Tetragonal Ba3NiP2O from first principles

Ba3NiP2O was derived from Ba3ZnP2O (P4/mmm; itself made from Ba3ZnN2O by substitution) by replacing Zn by Cd, then replacing Cd by Ni.

How was it computed?
Structure relaxed by PBE in the program VASP. Also run on that structure: r2SCAN (VASP). Relaxed separately: the machine-learned potential PET-OMat-S.

Computing times, on virtual CPUs of a shared server
Method | k-points | One run
PBE (VASP) | 9×9×4 | 6.5 min on 4 CPUs
r2SCAN (VASP) | 9×9×4 | 23 min on 6 CPUs
PET-OMat-S | n/a | under 1 s on 1 CPU
One run is the wall time to compute the 7-atom cell from scratch, at fixed geometry with those k-points, plus any analysis of its bands, orbitals and charges, which differs between methods.

A machine-learned potential finds that this structure, once disturbed, distorts and gains at least 47 meV per atom. The density of states is a broadened average over interpolated bands, and can be 20% or more from the value at the Fermi level itself. The formation energy's elemental references include orthorhombic P. Bulk Ba3NiP2O was computed with parallel spins. At its relaxed geometry under PBE, one antiparallel start ends within 15 meV per magnetic atom, so the true order is left open.

Where are the atoms?
data_Ba3NiP2O
_symmetry_space_group_name_H-M 'P4/mmm'
_symmetry_Int_Tables_number 123
_cell_length_a 4.479
_cell_length_b 4.479
_cell_length_c 10.377
_cell_angle_alpha 90
_cell_angle_beta 90
_cell_angle_gamma 90
loop_
_atom_site_label
_atom_site_fract_x
_atom_site_fract_y
_atom_site_fract_z
O1 0 0 0.5
P1 0.5 0.5 0.202
Ni1 0.5 0.5 0
Ba1 0 0 0.2348
Ba2 0.5 0.5 0.5

What is known of its stability?
At 0 K, PET-OMat-S finds it unstable, with imaginary vibration at the zone centre (down to 113i cm⁻¹).

What does the calculation predict?
Property | PBE | PET-OMat-S | r2SCAN
Formation energy (eV/atom) | −1.094 | n/a | n/a
Spin moment per atom (μB) | 0.11 | n/a | 0.27
Volume per atom (Å³) | 29.74 | 30.08 | n/a
Density of states at E_F (states/eV per atom) | 0.68 | n/a | 0.19

It has no band gap in PBE. Local-orbital PBE in the program SIESTA disagrees on the density of states at E_F, giving 0.87 states/eV per atom.